Relaxed structures: W3MoSe5Te3

One point defect at a time was put into W3MoSe5Te3: Se vacancy (site 2 of 5); Se-on-Te antisite (next to 3 W); W vacancy (next to 3 Se and 3 Te). The perfect cell has 24 atoms. Its lattice was held, and the atoms relaxed.

W3MoSe5Te3 (P1), relaxed in r2SCAN+rVV10:
24
Lattice="-1.2524 3.3869 5.7171 1.2524 3.3869 -5.7171 -12.8634 -1.6935 -5.5505" pbc="T T T"
Te -10.554 1.695 -9.063
W -9.131 1.693 -6.756
Se -10.911 -0.001 -6.137
Se -10.911 3.386 -6.137
Te -4.047 1.694 -5.87
Te -7.512 3.386 -5.387
W -2.444 3.387 -4.481
Mo -9.761 0 -3.881
Mo -9.761 3.387 -3.881
Te -11.806 1.695 -3.346
Se -4.461 0 -2.954
Se -4.461 3.387 -2.954
Se -8.394 1.693 -2.587
Se -8.394 5.08 -2.587
Se -1.238 3.387 -2.24
W -3.057 1.694 -1.685
W -3.057 5.081 -1.685
W -10.384 1.693 -1.038
Te -5.299 1.694 -0.153
Te -8.765 3.386 0.331
Se -1.914 1.694 0.586
Se -1.914 5.08 0.586
W -3.696 3.387 1.236
Se -2.49 3.387 3.477

W3MoSe5Te3 (started in P1), relaxed in rVV10 (doubtful: it relaxed to a cell whose proportions differ from the given one's by over 8%):
{"group": "Cm", "cell": {"a": 28.093, "b": 3.442, "c": 5.944, "beta": 100.98}, "sites": [["Mo", "2a", 0.3768, 0, 0.0539], ["Se", "2a", 0.0603, 0, 0.7263], ["Se", "2a", 0.0625, 0.5, 0.2244], ["Se", "2a", 0.1824, 0, 0.8348], ["Se", "2a", 0.3173, 0.5, 0.1661], ["Se", "2a", 0.4362, 0, 0.7729], ["Te", "2a", 0.1903, 0.5, 0.3398], ["Te", "2a", 0.3077, 0, 0.6584], ["Te", "2a", 0.4463, 0.5, 0.2804], ["W", "2a", 0.1216, 0, 0.4516], ["W", "2a", 0.1216, 0.5, 0.9402], ["W", "2a", 0.3769, 0.5, 0.5511]]}

A neutral Se vacancy (site 2 of 5) in W3MoSe5Te3 (P1), 24-atom cell, relaxed in r2SCAN+rVV10:
23
Lattice="-1.2524 3.3869 5.7171 1.2524 3.3869 -5.7171 -12.8634 -1.6935 -5.5505" pbc="T T T"
Te -10.552 1.695 -9.039
W -9.13 1.695 -6.728
Se -10.909 0 -6.114
Se -10.911 3.388 -6.112
Te -4.037 1.689 -5.894
Te -7.507 3.387 -5.353
W -2.467 3.387 -4.391
Mo -9.76 0.001 -3.858
Mo -9.762 3.386 -3.856
Te -11.809 1.693 -3.321
Se -4.445 0 -2.992
Se -8.397 1.693 -2.562
Se -8.397 5.081 -2.562
Se -1.165 3.387 -2.241
W -3.042 1.783 -1.771
W -3.042 4.991 -1.771
W -10.382 1.692 -1.011
Te -5.29 1.697 -0.177
Te -8.761 3.387 0.355
Se -1.943 1.658 0.536
Se -1.943 5.115 0.536
W -3.692 3.387 1.203
Se -2.534 3.387 3.483

A neutral Se vacancy (site 2 of 5) in W3MoSe5Te3 (P1), 24-atom cell, relaxed in rVV10 (doubtful: it relaxed to a cell whose proportions differ from the given one's by over 8%):
23
Lattice="-1.2792 3.442 5.805 1.2792 3.442 -5.805 -12.89 -1.721 -5.5813" pbc="T T T"
Te -10.581 1.723 -9.135
W -9.138 1.724 -6.784
Se -10.95 0 -6.163
Se -10.953 3.443 -6.16
Te -4.054 1.718 -5.985
Te -7.488 3.442 -5.382
W -2.468 3.441 -4.434
Mo -9.781 0.002 -3.869
Mo -9.784 3.441 -3.867
Te -11.866 1.721 -3.328
Se -4.477 -0.001 -3.034
Se -8.394 1.721 -2.551
Se -8.395 5.164 -2.552
Se -1.119 3.441 -2.26
W -3.048 1.825 -1.803
W -3.048 5.057 -1.804
W -10.417 1.72 -0.979
Te -5.334 1.723 -0.18
Te -8.77 3.443 0.412
Se -1.937 1.684 0.551
Se -1.937 5.198 0.551
W -3.713 3.441 1.228
Se -2.539 3.441 3.546

A neutral Se-on-Te antisite (next to 3 W) in W3MoSe5Te3 (P1), 24-atom cell, relaxed in r2SCAN+rVV10:
24
Lattice="-1.2524 3.3869 5.7171 1.2524 3.3869 -5.7171 -12.8634 -1.6935 -5.5505" pbc="T T T"
Te -10.535 1.695 -9.075
W -9.114 1.694 -6.768
Se -10.891 -0.001 -6.148
Se -10.891 3.389 -6.148
Se -3.873 1.693 -5.811
Te -7.488 3.382 -5.4
W -2.483 3.362 -4.489
Mo -9.738 -0.001 -3.893
Mo -9.739 3.39 -3.893
Te -11.784 1.694 -3.355
Se -4.5 -0.003 -2.946
Se -4.5 3.388 -2.946
Se -8.375 1.694 -2.599
Se -8.371 5.081 -2.595
Se -1.285 3.394 -2.24
W -3.095 1.693 -1.678
W -3.106 5.08 -1.649
W -10.361 1.694 -1.047
Te -5.335 1.693 -0.145
Te -8.74 3.393 0.317
Se -1.963 1.693 0.598
Se -1.917 5.08 0.601
W -3.735 3.41 1.228
Se -2.538 3.379 3.477

A neutral Se-on-Te antisite (next to 3 W) in W3MoSe5Te3 (P1), 24-atom cell, relaxed in rVV10 (doubtful: it relaxed to a cell whose proportions differ from the given one's by over 8%):
24
Lattice="-1.2792 3.442 5.805 1.2792 3.442 -5.805 -12.89 -1.721 -5.5813" pbc="T T T"
Te -10.566 1.723 -9.173
W -9.123 1.722 -6.827
Se -10.933 0 -6.199
Se -10.933 3.445 -6.199
Se -3.89 1.72 -5.896
Te -7.47 3.436 -5.433
W -2.475 3.416 -4.55
Mo -9.76 -0.001 -3.906
Mo -9.76 3.446 -3.906
Te -11.841 1.721 -3.364
Se -4.531 -0.003 -2.985
Se -4.531 3.443 -2.985
Se -8.372 1.722 -2.591
Se -8.367 5.164 -2.586
Se -1.255 3.449 -2.262
W -3.099 1.72 -1.697
W -3.111 5.162 -1.666
W -10.396 1.722 -1.017
Te -5.379 1.72 -0.144
Te -8.749 3.45 0.372
Se -1.949 1.72 0.618
Se -1.903 5.162 0.621
W -3.754 3.466 1.256
Se -2.535 3.433 3.543

A neutral W vacancy (next to 3 Se and 3 Te) in W3MoSe5Te3 (P1), 24-atom cell, relaxed in r2SCAN+rVV10:
23
Lattice="-1.2524 3.3869 5.7171 1.2524 3.3869 -5.7171 -12.8634 -1.6935 -5.5505" pbc="T T T"
Te -10.696 1.679 -9.496
Se -7.595 1.694 -7.958
Se -10.651 0.185 -6.192
Se -10.838 3.427 -6.112
Te -4.039 1.686 -5.918
Te -7.478 3.57 -5.192
W -2.426 3.378 -4.528
Mo -9.763 -0.084 -3.828
Mo -9.763 3.439 -3.777
Te -11.792 1.68 -3.341
Se -4.441 -0.005 -2.989
Se -4.438 3.379 -2.998
Se -8.437 1.677 -2.556
Se -1.212 3.384 -2.288
W -3.03 1.689 -1.732
W -3.038 5.072 -1.728
W -10.432 1.717 -1.006
Te -5.272 1.683 -0.208
Se -1.905 1.695 0.542
Se -1.908 5.062 0.542
Te -8.664 3.118 0.562
W -3.69 3.38 1.195
Se -2.467 3.379 3.433

A neutral W vacancy (next to 3 Se and 3 Te) in W3MoSe5Te3 (P1), 24-atom cell, relaxed in rVV10 (doubtful: it relaxed to a cell whose proportions differ from the given one's by over 8%):
23
Lattice="-1.2792 3.442 5.805 1.2792 3.442 -5.805 -12.89 -1.721 -5.5813" pbc="T T T"
Te -10.726 1.715 -9.543
Se -7.55 1.72 -8.033
Se -10.715 0.163 -6.236
Se -10.839 3.429 -6.186
Te -4.057 1.716 -6.008
Te -7.458 3.623 -5.223
W -2.418 3.435 -4.591
Mo -9.788 -0.086 -3.827
Mo -9.787 3.504 -3.794
Te -11.85 1.713 -3.351
Se -4.47 -0.001 -3.031
Se -4.466 3.436 -3.04
Se -8.441 1.71 -2.544
Se -1.181 3.442 -2.313
W -3.031 1.719 -1.755
W -3.042 5.157 -1.75
W -10.477 1.737 -0.974
Te -5.314 1.714 -0.212
Se -1.891 1.726 0.558
Te -8.692 3.198 0.61
Se -1.895 5.148 0.558
W -3.709 3.438 1.22
Se -2.462 3.435 3.496
